CuAl2O4 (P-42m)

CuAl2O4 was derived from CdGa2O4 (P-42m) by replacing Ga by Al, then replacing Cd by Cu.

Method
The geometry is from PBEsol (VASP, 520 eV cutoff) under symmetry constraints. Values from the machine-learned potential MACE-MPA-0 and MS-PBEl (VASP) follow a separate relaxation.

Computing times, on virtual CPUs of a shared Intel Xeon server
Method | k-points | One run
PBEsol (VASP) | 9×9×8 | 2.5 min on 1 CPU
MS-PBEl (VASP) | 9×9×8 | 3.8 min on 4 CPUs
MACE-MPA-0 | n/a | under 1 s on 1 CPU
One run is the wall time to compute the 7-atom cell from scratch, at fixed geometry with those k-points, plus any analysis of its bands, orbitals and charges, which differs between methods.

PBEsol often misses the gap of magnetic compounds like this one. MS-PBEl is a meta-GGA “made simple”, meant for molecules on metals. The density of states is a broadened average over interpolated bands, and can be 20% or more from the value at the Fermi level itself. Bulk CuAl2O4 was computed with parallel spins. At its relaxed geometry under PBEsol, the lower of two antiparallel starts ends within 15 meV per magnetic atom, so the true order is left open.

Structure
The crystal is tetragonal (P-42m). Its primitive cell in POSCAR format:
CuAl2O4
1.0
4.2505 0 0
0 4.2505 0
0 0 4.5187
O Al Cu
4 2 1
Direct
0.2443 0.2443 0.2897
0.2443 0.7557 0.7103
0.7557 0.7557 0.2897
0.7557 0.2443 0.7103
0.5 0 0.5
0 0.5 0.5
0 0 0

Properties
Property | PBEsol | MACE-MPA-0 | MS-PBEl
Formation energy (eV/atom) | −2.152 | −2.271 | −2.079
Spin moment per atom (μB) | 0.14 | n/a | 0.14
Volume per atom (Å³) | 11.66 | 12.07 | 11.95
Bulk modulus (GPa) | 115 | 103 | n/a
Density of states at E_F (states/eV per atom) | 0.51 | n/a | 0.49
Shear modulus (GPa) | 27 | 42 | n/a

It has no band gap in PBEsol, and the states at the Fermi level are mainly Cu d and O p. The hybrid HSE06 in the program VASP has no result, as it failed a test of convergence.

Experiment
A sample of this composition has been made, with a cell that fits Fd-3m (Tangcharoen et al., 2019).

Stability
At 0 K, PBEsol finds no imaginary vibration at the zone centre, though MACE-MPA-0 finds a vibration that is very soft or unstable.